Relaxed structures: BSeS

In BSeS, one Se atom in 12 was replaced by As or Sb. All runs used one cell of 36 atoms, in which the atoms and the lattice relaxed.

BSeS (P-1), relaxed in HSE06+D3(BJ):
{"group": "P-1", "cell": {"a": 4.021, "b": 5.609, "c": 6.195, "alpha": 87.85, "beta": 79.51, "gamma": 70.76}, "sites": [["B", "2i", 0.1311, 0.0674, 0.3485], ["S", "2i", 0.1361, 0.7466, 0.4067], ["Se", "2i", 0.3583, 0.1955, 0.0948]]}

As substituting for Se in BSeS (P-1), 1 in 12, spin-polarized, relaxed in r2SCAN+D3(BJ):
36
Lattice="4.2996 5.5875 -6.4217 4.6046 -5.2185 -6.5144 -7.6 -5.0955 -5.7682" pbc="T T T"
S 2.231 -3.522 -15.043
B 1.725 -5.232 -14.679
Se 6.928 -0.645 -13.43
Se 2.792 -0.574 -13.179
Se 0.955 -5.967 -13.084
Se -1.197 -0.493 -12.904
Se 0.867 -3.943 -11.852
Se -3.186 -3.898 -11.642
B 6.1 0.651 -10.6
B 1.987 0.705 -10.336
B 0.125 -4.675 -10.246
S 5.572 -1.054 -10.242
B -2.06 0.766 -10.082
B -3.938 -4.632 -10.04
S 1.532 -1.015 -9.952
S -0.387 -6.383 -9.874
S -4.442 -6.341 -9.656
S -2.547 -0.955 -9.698
S 5.772 1.606 -9.076
S 3.851 -3.777 -8.984
S 1.648 1.658 -8.809
S -0.206 -3.723 -8.715
B 5.25 -0.1 -8.71
B 3.366 -5.493 -8.615
S -4.267 -3.673 -8.517
B 1.182 -0.062 -8.427
B -0.723 -5.429 -8.349
B -4.763 -5.384 -8.127
Se 4.5 -0.828 -7.105
Se 0.441 -0.798 -6.823
Se 2.578 -4.208 -5.777
Se 0.335 1.231 -5.601
Se -1.614 -4.135 -5.536
As -5.63 -4.021 -5.344
B -0.408 0.492 -3.999
S -0.893 -1.224 -3.627

As substituting for Se in BSeS (P-1), 1 in 12, spin-polarized, relaxed in rVV10:
36
Lattice="4.3088 5.5293 -6.5028 4.5807 -5.1227 -6.5832 -7.5799 -5.0386 -5.8134" pbc="T T T"
S 2.211 -3.417 -15.2
B 1.732 -5.147 -14.832
Se 6.933 -0.649 -13.579
Se 2.807 -0.587 -13.322
Se 0.966 -5.903 -13.221
Se -1.166 -0.506 -13.036
Se 0.847 -3.819 -11.976
Se -3.181 -3.793 -11.756
B 6.083 0.689 -10.726
B 1.982 0.733 -10.451
B 0.116 -4.572 -10.352
S 5.583 -1.037 -10.362
B -2.04 0.795 -10.197
B -3.931 -4.544 -10.138
S 1.562 -1.008 -10.062
S -0.369 -6.301 -9.975
S -2.503 -0.946 -9.805
S -4.413 -6.271 -9.748
S 5.745 1.628 -9.179
S 3.807 -3.684 -9.077
S 1.635 1.667 -8.9
S -0.228 -3.638 -8.797
B 5.251 -0.098 -8.807
B 3.355 -5.421 -8.702
S -4.269 -3.6 -8.592
B 1.198 -0.073 -8.514
B -0.718 -5.365 -8.427
B -4.743 -5.329 -8.196
Se 4.515 -0.844 -7.18
Se 0.466 -0.829 -6.892
Se 2.55 -4.093 -5.839
Se 0.327 1.263 -5.663
Se -1.634 -4.029 -5.589
As -5.622 -3.918 -5.387
B -0.411 0.505 -4.044
S -0.866 -1.232 -3.666

As substituting for Se in BSeS (P-1), 1 in 12, spin-polarized, relaxed in HSE06+D3(BJ):
36
Lattice="4.2605 5.5088 -6.3917 4.506 -5.1099 -6.4913 -7.387 -5.0476 -5.6657" pbc="T T T"
S 2.251 -3.445 -14.919
B 1.765 -5.155 -14.553
Se 6.844 -0.626 -13.345
Se 2.821 -0.577 -13.066
Se 1.002 -5.887 -12.962
Se -1.067 -0.519 -12.766
Se 0.899 -3.857 -11.771
Se -3.05 -3.834 -11.533
B 6.015 0.676 -10.556
B 2.004 0.71 -10.266
B 0.163 -4.584 -10.167
S 5.509 -1.028 -10.193
B -1.947 0.755 -9.985
B -3.793 -4.566 -9.933
S 1.563 -1.007 -9.88
S -0.327 -6.292 -9.791
S -2.412 -0.965 -9.601
S -4.276 -6.274 -9.548
S 5.686 1.614 -9.03
S 3.786 -3.685 -8.927
B 5.185 -0.092 -8.66
S 1.666 1.645 -8.737
B 3.321 -5.401 -8.555
S -0.167 -3.651 -8.633
S -4.12 -3.627 -8.406
B 1.215 -0.073 -8.352
B -0.664 -5.356 -8.263
B -4.596 -5.337 -8.014
Se 4.437 -0.815 -7.059
Se 0.479 -0.804 -6.751
Se 2.522 -4.107 -5.762
Se 0.361 1.228 -5.567
Se -1.558 -4.056 -5.492
As -5.477 -3.959 -5.277
B -0.373 0.493 -3.967
S -0.838 -1.222 -3.592

Sb substituting for Se in BSeS (P-1), 1 in 12, spin-polarized, relaxed in r2SCAN+D3(BJ):
36
Lattice="4.3442 5.5879 -6.4408 4.6588 -5.2757 -6.5764 -7.6143 -5.14 -5.7799" pbc="T T T"
S 2.274 -3.581 -15.028
B 1.785 -5.3 -14.691
Se 7.025 -0.712 -13.524
Se 2.884 -0.622 -13.201
Se 1.015 -6.04 -13.096
Se -1.128 -0.602 -13.035
Se 0.911 -4.011 -11.871
Se -3.166 -3.972 -11.745
B 6.187 0.582 -10.687
B 2.027 0.663 -10.365
B 0.155 -4.732 -10.268
S 5.675 -1.124 -10.309
B -3.889 -4.73 -10.14
S 1.552 -1.05 -9.978
B -2.071 0.778 -10.011
S -0.353 -6.438 -9.878
S -4.379 -6.441 -9.76
S -2.537 -0.953 -9.653
S 5.858 1.552 -9.172
S 3.903 -3.848 -9.073
B 5.331 -0.148 -8.796
S 1.679 1.627 -8.846
B 3.426 -5.565 -8.689
S -0.19 -3.77 -8.746
S -4.213 -3.781 -8.611
B 1.205 -0.089 -8.456
B -0.698 -5.474 -8.358
B -4.72 -5.496 -8.222
Se 4.531 -0.853 -7.203
Se 0.469 -0.823 -6.847
Se 2.59 -4.273 -5.857
Se 0.358 1.201 -5.616
Se -1.583 -4.185 -5.537
Sb -5.644 -3.909 -5.434
B -0.394 0.465 -4.015
S -0.876 -1.249 -3.631

Sb substituting for Se in BSeS (P-1), 1 in 12, spin-polarized, relaxed in rVV10:
36
Lattice="4.3606 5.5156 -6.5137 4.6517 -5.1883 -6.651 -7.5843 -5.0805 -5.8118" pbc="T T T"
S 2.282 -3.494 -15.184
B 1.821 -5.232 -14.837
Se 7.053 -0.742 -13.665
Se 2.922 -0.651 -13.334
Se 1.06 -5.987 -13.222
Se -1.07 -0.637 -13.145
Se 0.914 -3.893 -11.993
Se -3.144 -3.863 -11.841
B 6.187 0.599 -10.807
B 2.04 0.677 -10.471
B 0.17 -4.633 -10.37
S 5.7 -1.126 -10.42
B -3.867 -4.639 -10.221
S 1.6 -1.057 -10.077
B -2.043 0.792 -10.114
S -0.307 -6.36 -9.972
S -4.337 -6.371 -9.841
S -2.484 -0.958 -9.747
S 5.851 1.557 -9.271
S 3.881 -3.771 -9.165
B 5.346 -0.161 -8.886
S 1.681 1.624 -8.928
B 3.434 -5.507 -8.775
S -0.193 -3.687 -8.825
S -4.2 -3.708 -8.668
B 1.237 -0.113 -8.533
B -0.673 -5.412 -8.432
B -4.684 -5.443 -8.279
Se 4.555 -0.875 -7.267
Se 0.502 -0.863 -6.907
Se 2.573 -4.167 -5.922
Se 0.356 1.226 -5.672
Se -1.595 -4.08 -5.591
Sb -5.631 -3.811 -5.477
B -0.391 0.472 -4.054
S -0.842 -1.263 -3.663

Sb substituting for Se in BSeS (P-1), 1 in 12, spin-polarized, relaxed in HSE06+D3(BJ):
36
Lattice="4.3011 5.5041 -6.4093 4.5523 -5.1564 -6.55 -7.3931 -5.086 -5.6734" pbc="T T T"
S 2.29 -3.499 -14.903
B 1.818 -5.217 -14.563
Se 6.935 -0.689 -13.431
Se 2.909 -0.619 -13.086
Se 1.059 -5.952 -12.97
Se -1.002 -0.632 -12.889
Se 0.945 -3.917 -11.789
Se -3.025 -3.896 -11.62
B 6.095 0.609 -10.633
S 5.6 -1.096 -10.252
B 2.04 0.678 -10.296
B 0.193 -4.631 -10.189
B -3.743 -4.653 -10.019
S 1.572 -1.032 -9.91
B -1.954 0.763 -9.915
S -0.302 -6.335 -9.799
S -4.217 -6.364 -9.645
S -2.403 -0.966 -9.559
S 5.769 1.561 -9.115
S 3.834 -3.746 -9.007
S 1.694 1.622 -8.773
S -0.147 -3.689 -8.663
B 5.256 -0.137 -8.737
B 3.376 -5.462 -8.623
S -4.061 -3.728 -8.484
B 1.233 -0.092 -8.382
B -0.641 -5.391 -8.273
B -4.554 -5.443 -8.099
Se 4.456 -0.833 -7.147
Se 0.504 -0.823 -6.776
Se 2.533 -4.164 -5.833
Se 0.387 1.203 -5.579
Se -1.514 -4.095 -5.49
Sb -5.474 -3.851 -5.36
B -0.357 0.469 -3.981
S -0.82 -1.244 -3.596
